Magnetic moments of ErCoIn4 (Pmma)

The starting structure is that of CaIrIn4 (Pmma), with Ca replaced by Er, and Ir replaced by Co.

VASP relaxed the atoms and the lattice in PBE, with PBE PAW potentials (Co, In_d, Er_3), a 520 eV cutoff, Gaussian smearing of 0.1 eV and 3×6×4 k-points along the computed cell's own vectors. The spins are collinear and spin–orbit coupling is left out, so no moment has an orbital part. An atom's moment is the part within a sphere round it, so the atoms' moments needn't add up to the cell's.

Computing times, on virtual CPUs of a shared Intel Xeon server
Method | k-points | Work | Runs | Total CPU time
PBE (VASP) | 3×6×4 | 1 cell of 12 atoms, relaxed | 7 | 13 h
A total includes any relaxation, mostly from another method's geometry, and further runs for band edges, spin states, other properties or references, whose cells and meshes can differ.

The 4f electrons of Er are frozen in the core, as in Er³⁺, so no computed moment includes theirs. By Hund's rules the free ion has 9 μB, from spin and orbit together, and a crystal's field can lower that. The PBE formation energy is against the pure elements, each relaxed by the same method, and has no fitted corrections. In a test on known compounds, such values lay typically 0.05 eV per atom from measured enthalpies, and over 0.18 in one case of ten. It doesn't show whether the crystal is stable against other compounds.

Property | Method and value
Net spin moment of the 12-atom cell, without the 4f electrons of Er | PBE gives 0.00 μB
Formation energy | PBE gives −0.173 eV/atom
Volume | PBE gives 21.94 Å³ per atom

In PBE the state given has no atom with a moment of 0.1 μB or more, and no gap or one of under 0.1 eV. Its spins started with sizes of 2.5 μB on Co. The crystal was first relaxed from a start with parallel spins, and two other patterns of signs were then tried at that geometry. Both ended with much the same moments as the first. An order that wasn't tried may lie lower. The relaxation kept the symmetry of the atoms and their starting spins. Any distortions of under 0.02 Å were then averaged out.

The crystal is orthorhombic (Pmma). Its 12-atom cell in fractional coordinates:
a, b, c = 8.5, 4.269, 7.254 Å; α, β, γ = 90°, 90°, 90°
Co 0.25 0 0.7984
Co 0.75 0 0.2016
In 0 0 0
In 0.5681 0.5 0.3157
In 0.25 0.5 0.0697
In 0.5 0 0
In 0.75 0.5 0.9303
In 0.9319 0.5 0.3157
In 0.0681 0.5 0.6843
In 0.4319 0.5 0.6843
Er 0.25 0 0.4033
Er 0.75 0 0.5967

Spin moments in μB, without the 4f electrons of Er, in the same order of atoms:
PBE: 0.00 0.00 0.00 0.00 0.00 0.00 0.00 0.00 0.00 0.00 0.00 0.00